Relaxed structures: VSn2Se6

In VSn2Se6, every V atom was replaced by Ti or Ta. Each began in the structure of VSn2Se6, and the atoms and the lattice relaxed within its symmetry.

TaSn2Se6 (P-3m1), held on the lattice of VSn2Se6, relaxed in PBE+D3(BJ) (GPAW):
{"group": "P-3m1", "cell": {"a": 3.727, "c": 17.461}, "sites": [["Se", "2d", "1/3", "2/3", 0.262], ["Se", "2d", "1/3", "2/3", 0.5879], ["Se", "2d", "1/3", "2/3", 0.9232], ["Sn", "2c", 0, 0, 0.1694], ["Ta", "1b", 0, 0, 0.5]]}
